Crystal record: InTaSe4 (Cmmm)

This crystal was built from BiTaSe4 (Cmmm; itself made from NbO2 by substitution) by replacing Bi by In.

We optimised the atoms and lattice with plane-wave PBEsol in GPAW, keeping the symmetry. For comparison we relaxed it with the machine-learned potential MACE-MPA-0.

Computing times, on virtual CPUs of a shared Intel Xeon (Granite Rapids) server
Method | k-points | One run
PBEsol (GPAW) | 6×6×9 | 2.1 min on 2 CPUs
r2SCAN+SOC (our DFT code) | 6×6×9 | not given
MACE-MPA-0 | n/a | under 1 s on 1 CPU
One run is the wall time to compute the 6-atom cell from scratch, at fixed geometry with those k-points, plus any analysis of its bands, orbitals and charges, which differs between methods.

A machine-learned potential finds that this structure, once disturbed, distorts and gains at least 47 meV per atom. The density of states is a broadened average over interpolated bands, and can be 20% or more from the value at the Fermi level itself.

data_InTaSe4
_symmetry_space_group_name_H-M 'Cmmm'
_symmetry_Int_Tables_number 65
_cell_length_a 8.742
_cell_length_b 9.239
_cell_length_c 3.771
_cell_angle_alpha 90
_cell_angle_beta 90
_cell_angle_gamma 90
loop_
_atom_site_label
_atom_site_fract_x
_atom_site_fract_y
_atom_site_fract_z
Se1 0 0.3119 0
Se2 0.2083 0 0.5
Ta1 0 0.5 0.5
In1 0 0 0

Formation energy (eV/atom): PBEsol gives −0.439, MACE-MPA-0 gives −0.459
Volume per atom (Å³): PBEsol gives 25.38, MACE-MPA-0 gives 26.45
Density of states at E_F (states/eV per atom): PBEsol gives 0.21
Highest phonon at Γ (cm⁻¹): MACE-MPA-0 gives 213

It has no band gap in PBEsol, and the states at the Fermi level are mainly Se p and Ta d.

At 0 K, PBEsol in our DFT code finds it unstable, with imaginary vibration at the zone centre (down to 46i cm⁻¹).